Relaxed structures: NbOClBr2

A uniaxial stress strained NbOClBr2 along [100]. Positive strain is tensile. Indices refer to the conventional cell of the ordered crystal (C2). The atoms and the rest of the lattice relaxed, so that the only stress is the imposed one.

NbOClBr2 (C2), relaxed in rVV10:
{"group": "C2", "cell": {"a": 12.862, "b": 3.92, "c": 11.198, "beta": 117.17}, "sites": [["Br", "4c", 0.0996, 0.0537, 0.4071], ["Br", "4c", 0.1116, 0.062, 0.9508], ["Cl", "4c", 0.1749, 0.5551, 0.7125], ["Nb", "4c", 0.1243, 0.0055, 0.2019], ["O", "4c", 0.1141, 0.5455, 0.1865]]}

NbOClBr2 (C2), relaxed in r2SCAN+D3(BJ)-ATM:
{"group": "C2", "cell": {"a": 13.085, "b": 3.901, "c": 11.297, "beta": 117.71}, "sites": [["Br", "4c", 0.098, 0.0545, 0.3992], ["Br", "4c", 0.1082, 0.0632, 0.9526], ["Cl", "4c", 0.182, 0.5555, 0.7159], ["Nb", "4c", 0.1221, 0.0012, 0.1988], ["O", "4c", 0.1121, 0.5474, 0.1835]]}

NbOClBr2 (C2), relaxed in HSE06+D3(BJ):
{"group": "C2", "cell": {"a": 12.816, "b": 3.884, "c": 11.11, "beta": 117.57}, "sites": [["Br", "4c", 0.0981, 0.055, 0.4017], ["Br", "4c", 0.1096, 0.0646, 0.952], ["Cl", "4c", 0.1785, 0.5561, 0.7148], ["Nb", "4c", 0.1232, 0.9983, 0.1997], ["O", "4c", 0.1132, 0.5477, 0.1843]]}

NbOClBr2 (C2), -0.8% uniaxial strain along [100], relaxed in r2SCAN+D3(BJ):
{"group": "C2", "cell": {"a": 12.902, "b": 3.9, "c": 11.237, "beta": 117.4}, "sites": [["Br", "4c", 0.0981, 0.0544, 0.4009], ["Br", "4c", 0.1098, 0.0633, 0.9525], ["Cl", "4c", 0.1795, 0.5557, 0.7153], ["Nb", "4c", 0.1224, 0.0013, 0.1993], ["O", "4c", 0.1123, 0.5471, 0.1838]]}

NbOClBr2 (C2), -0.8% uniaxial strain along [100], relaxed in rVV10:
{"group": "C2", "cell": {"a": 12.759, "b": 3.922, "c": 11.191, "beta": 116.96}, "sites": [["Br", "4c", 0.0996, 0.0536, 0.4075], ["Br", "4c", 0.1125, 0.0623, 0.951], ["Cl", "4c", 0.1737, 0.5553, 0.7126], ["Nb", "4c", 0.1242, 0.0051, 0.202], ["O", "4c", 0.114, 0.5455, 0.1866]]}

NbOClBr2 (C2), -0.8% uniaxial strain along [100], relaxed in r2SCAN+D3(BJ)-ATM:
{"group": "C2", "cell": {"a": 12.979, "b": 3.903, "c": 11.283, "beta": 117.47}, "sites": [["Br", "4c", 0.0976, 0.0545, 0.3995], ["Br", "4c", 0.1092, 0.0633, 0.9528], ["Cl", "4c", 0.181, 0.5557, 0.716], ["Nb", "4c", 0.122, 0.0009, 0.1988], ["O", "4c", 0.112, 0.5473, 0.1834]]}

NbOClBr2 (C2), -0.8% uniaxial strain along [100], relaxed in HSE06+D3(BJ):
{"group": "C2", "cell": {"a": 12.714, "b": 3.886, "c": 11.099, "beta": 117.37}, "sites": [["Br", "4c", 0.0981, 0.055, 0.402], ["Br", "4c", 0.1105, 0.0648, 0.9522], ["Cl", "4c", 0.1773, 0.5563, 0.7148], ["Nb", "4c", 0.1232, 0.998, 0.1998], ["O", "4c", 0.1133, 0.5477, 0.1844]]}

NbOClBr2 (C2), -1.6% uniaxial strain along [100], relaxed in r2SCAN+D3(BJ):
{"group": "C2", "cell": {"a": 12.798, "b": 3.901, "c": 11.219, "beta": 117.1}, "sites": [["Br", "4c", 0.0975, 0.0543, 0.4013], ["Br", "4c", 0.1108, 0.0634, 0.9527], ["Cl", "4c", 0.1787, 0.556, 0.7155], ["Nb", "4c", 0.1221, 0.001, 0.1993], ["O", "4c", 0.1121, 0.5471, 0.1839]]}

NbOClBr2 (C2), -1.6% uniaxial strain along [100], relaxed in rVV10:
{"group": "C2", "cell": {"a": 12.656, "b": 3.925, "c": 11.186, "beta": 116.74}, "sites": [["Br", "4c", 0.0996, 0.0536, 0.4079], ["Br", "4c", 0.1135, 0.0625, 0.9513], ["Cl", "4c", 0.1726, 0.5556, 0.7128], ["Nb", "4c", 0.124, 0.0046, 0.202], ["O", "4c", 0.114, 0.5455, 0.1868]]}

NbOClBr2 (C2), -1.6% uniaxial strain along [100], relaxed in r2SCAN+D3(BJ)-ATM:
{"group": "C2", "cell": {"a": 12.874, "b": 3.905, "c": 11.268, "beta": 117.22}, "sites": [["Br", "4c", 0.0973, 0.0544, 0.3999], ["Br", "4c", 0.1102, 0.0635, 0.953], ["Cl", "4c", 0.18, 0.5559, 0.7161], ["Nb", "4c", 0.1218, 0.0006, 0.1988], ["O", "4c", 0.1119, 0.5473, 0.1835]]}

NbOClBr2 (C2), -1.6% uniaxial strain along [100], relaxed in HSE06+D3(BJ):
{"group": "C2", "cell": {"a": 12.611, "b": 3.888, "c": 11.086, "beta": 117.14}, "sites": [["Br", "4c", 0.098, 0.0549, 0.4025], ["Br", "4c", 0.1115, 0.065, 0.9524], ["Cl", "4c", 0.1762, 0.5565, 0.7149], ["Nb", "4c", 0.1231, 0.9976, 0.1998], ["O", "4c", 0.1132, 0.5477, 0.1845]]}

NbOClBr2 (C2), -2.4% uniaxial strain along [100], relaxed in r2SCAN+D3(BJ):
{"group": "C2", "cell": {"a": 12.693, "b": 3.904, "c": 11.207, "beta": 116.86}, "sites": [["Br", "4c", 0.0975, 0.0543, 0.4017], ["Br", "4c", 0.1117, 0.0636, 0.9529], ["Cl", "4c", 0.1776, 0.5562, 0.7157], ["Nb", "4c", 0.1219, 0.0006, 0.1993], ["O", "4c", 0.1121, 0.5471, 0.184]]}

NbOClBr2 (C2), -2.4% uniaxial strain along [100], relaxed in rVV10:
{"group": "C2", "cell": {"a": 12.553, "b": 3.929, "c": 11.179, "beta": 116.51}, "sites": [["Br", "4c", 0.0997, 0.0536, 0.4084], ["Br", "4c", 0.1143, 0.0628, 0.9516], ["Cl", "4c", 0.1716, 0.5559, 0.713], ["Nb", "4c", 0.1238, 0.004, 0.2021], ["O", "4c", 0.1139, 0.5455, 0.187]]}

NbOClBr2 (C2), -2.4% uniaxial strain along [100], relaxed in r2SCAN+D3(BJ)-ATM:
{"group": "C2", "cell": {"a": 12.77, "b": 3.907, "c": 11.255, "beta": 116.98}, "sites": [["Br", "4c", 0.0971, 0.0544, 0.4003], ["Br", "4c", 0.1111, 0.0637, 0.9532], ["Cl", "4c", 0.1789, 0.5561, 0.7163], ["Nb", "4c", 0.1216, 0.0003, 0.1988], ["O", "4c", 0.1118, 0.5473, 0.1836]]}

NbOClBr2 (C2), -2.4% uniaxial strain along [100], relaxed in HSE06+D3(BJ):
{"group": "C2", "cell": {"a": 12.509, "b": 3.891, "c": 11.074, "beta": 116.89}, "sites": [["Br", "4c", 0.098, 0.0549, 0.4029], ["Br", "4c", 0.1124, 0.0652, 0.9526], ["Cl", "4c", 0.1751, 0.5568, 0.715], ["Nb", "4c", 0.1229, 0.9973, 0.1998], ["O", "4c", 0.1131, 0.5477, 0.1846]]}

NbOClBr2 (C2), -2.4% uniaxial strain along [100], other dimensions held, relaxed in r2SCAN+D3(BJ):
{"group": "C2", "cell": {"a": 12.694, "b": 3.897, "c": 11.189, "beta": 117.0}, "sites": [["Br", "4c", 0.0981, 0.0542, 0.4024], ["Br", "4c", 0.1117, 0.0633, 0.9527], ["Cl", "4c", 0.1769, 0.5561, 0.715], ["Nb", "4c", 0.1224, 0.0014, 0.1997], ["O", "4c", 0.1124, 0.5468, 0.1841]]}

NbOClBr2 (C2), -2.4% uniaxial strain along [100], other dimensions held, relaxed in rVV10:
{"group": "C2", "cell": {"a": 12.554, "b": 3.92, "c": 11.143, "beta": 116.61}, "sites": [["Br", "4c", 0.1002, 0.0534, 0.4093], ["Br", "4c", 0.1143, 0.0623, 0.9511], ["Cl", "4c", 0.1709, 0.5556, 0.7122], ["Nb", "4c", 0.1243, 0.0053, 0.2025], ["O", "4c", 0.1142, 0.5452, 0.187]]}

NbOClBr2 (C2), -2.4% uniaxial strain along [100], other dimensions held, relaxed in r2SCAN+D3(BJ)-ATM:
{"group": "C2", "cell": {"a": 12.77, "b": 3.901, "c": 11.238, "beta": 117.1}, "sites": [["Br", "4c", 0.0977, 0.0543, 0.4009], ["Br", "4c", 0.1111, 0.0634, 0.953], ["Cl", "4c", 0.1782, 0.556, 0.7156], ["Nb", "4c", 0.1221, 0.0011, 0.1992], ["O", "4c", 0.1121, 0.5471, 0.1837]]}

NbOClBr2 (C2), -2.4% uniaxial strain along [100], other dimensions held, relaxed in HSE06+D3(BJ):
{"group": "C2", "cell": {"a": 12.509, "b": 3.884, "c": 11.055, "beta": 117.04}, "sites": [["Br", "4c", 0.0986, 0.0548, 0.4036], ["Br", "4c", 0.1124, 0.0649, 0.9524], ["Cl", "4c", 0.1744, 0.5567, 0.7143], ["Nb", "4c", 0.1234, 0.998, 0.2002], ["O", "4c", 0.1134, 0.5474, 0.1847]]}
